Relaxed structures: BaGa2As2

In BaGa2As2, every Ga atom was replaced by Al or Tl. Each began in the structure of BaGa2As2, and the atoms and the lattice relaxed within its symmetry.

BaGa2As2 (R-3m), relaxed in PBEsol (VASP):
{"group": "R-3m", "cell": {"a": 4.108, "c": 26.13}, "sites": [["As", "6c", 0, 0, 0.2492], ["Ba", "3a", 0, 0, 0], ["Ga", "6c", 0, 0, 0.4534]]}

BaAl2As2 (R-3m), relaxed in PBEsol (VASP):
{"group": "R-3m", "cell": {"a": 4.091, "c": 26.778}, "sites": [["Al", "6c", 0, 0, 0.4523], ["As", "6c", 0, 0, 0.2504], ["Ba", "3a", 0, 0, 0]]}

BaTl2As2 (R-3m), relaxed in PBEsol (VASP):
{"group": "R-3m", "cell": {"a": 4.432, "c": 27.403}, "sites": [["As", "6c", 0, 0, 0.2598], ["Ba", "3a", 0, 0, 0], ["Tl", "6c", 0, 0, 0.448]]}

BaAl2As2 (R-3m), held on the lattice of BaGa2As2, relaxed in r2SCAN (VASP):
{"group": "R-3m", "cell": {"a": 4.131, "c": 26.439}, "sites": [["Al", "6c", 0, 0, 0.4523], ["As", "6c", 0, 0, 0.2495], ["Ba", "3a", 0, 0, 0]]}

BaAl2As2 (R-3m), held on the lattice of BaGa2As2, relaxed in PBEsol (VASP):
{"group": "R-3m", "cell": {"a": 4.11, "c": 26.113}, "sites": [["Al", "6c", 0, 0, 0.4517], ["As", "6c", 0, 0, 0.2504], ["Ba", "3a", 0, 0, 0]]}
